Relaxed structures: InGa3Te2Se2

One point defect at a time was put into InGa3Te2Se2: Ga-on-In antisite; In-on-Te antisite (next to 3 Ga). The perfect cell has 32 atoms. Its lattice was held, and the atoms relaxed.

InGa3Te2Se2 (P3m1), relaxed in PBE+D3(BJ) (VASP):
{"group": "P3m1", "cell": {"a": 3.989, "c": 16.334}, "sites": [["Ga", "1a", 0, 0, 0.5969], ["Ga", "1c", "2/3", "1/3", 0.062], ["Ga", "1c", "2/3", "1/3", 0.9122], ["In", "1a", 0, 0, 0.4366], ["Se", "1a", 0, 0, 0.8467], ["Se", "1b", "1/3", "2/3", 0.6634], ["Te", "1a", 0, 0, 0.1426], ["Te", "1b", "1/3", "2/3", 0.3396]]}

A neutral Ga-on-In antisite in InGa3Te2Se2 (P3m1), 32-atom cell, relaxed in PBE+D3(BJ) (VASP):
{"group": "P3m1", "cell": {"a": 7.978, "c": 16.334}, "sites": [["Ga", "1a", 0, 0, 0.4155], ["Ga", "1a", 0, 0, 0.568], ["Ga", "1c", "2/3", "1/3", 0.0876], ["Ga", "1c", "2/3", "1/3", 0.938], ["Ga", "3d", 0.0039, 0.502, 0.4028], ["Ga", "3d", 0.1666, 0.3332, 0.0872], ["Ga", "3d", 0.1668, 0.3336, 0.9372], ["In", "3d", 0.0093, 0.5046, 0.5623], ["Se", "1a", 0, 0, 0.1529], ["Se", "1b", "1/3", "2/3", 0.3333], ["Se", "3d", 0.3275, 0.1638, 0.3415], ["Se", "3d", 0.5001, 0.0002, 0.153], ["Te", "1a", 0, 0, 0.8568], ["Te", "1b", "1/3", "2/3", 0.6654], ["Te", "3d", 0.3243, 0.1621, 0.6535], ["Te", "3d", 0.5005, 0.0011, 0.8567]]}

A neutral In-on-Te antisite (next to 3 Ga) in InGa3Te2Se2 (P3m1), 32-atom cell, spin-polarized, relaxed in PBE+D3(BJ) (VASP):
{"group": "P3m1", "cell": {"a": 7.978, "c": 16.334}, "sites": [["Ga", "1a", 0, 0, 0.4063], ["Ga", "1c", "2/3", "1/3", 0.0846], ["Ga", "1c", "2/3", "1/3", 0.9347], ["Ga", "3d", 0.1555, 0.311, 0.9316], ["Ga", "3d", 0.164, 0.3281, 0.0837], ["Ga", "3d", 0.5006, 0.0012, 0.4076], ["In", "1a", 0, 0, 0.5674], ["In", "1a", 0, 0, 0.8203], ["In", "3d", 0.501, 0.002, 0.5692], ["Se", "1a", 0, 0, 0.1541], ["Se", "1b", "1/3", "2/3", 0.3431], ["Se", "3d", 0.0006, 0.5003, 0.149], ["Se", "3d", 0.3346, 0.1673, 0.3416], ["Te", "1b", "1/3", "2/3", 0.6647], ["Te", "3d", 0.0023, 0.5011, 0.8557], ["Te", "3d", 0.3306, 0.1653, 0.6698]]}
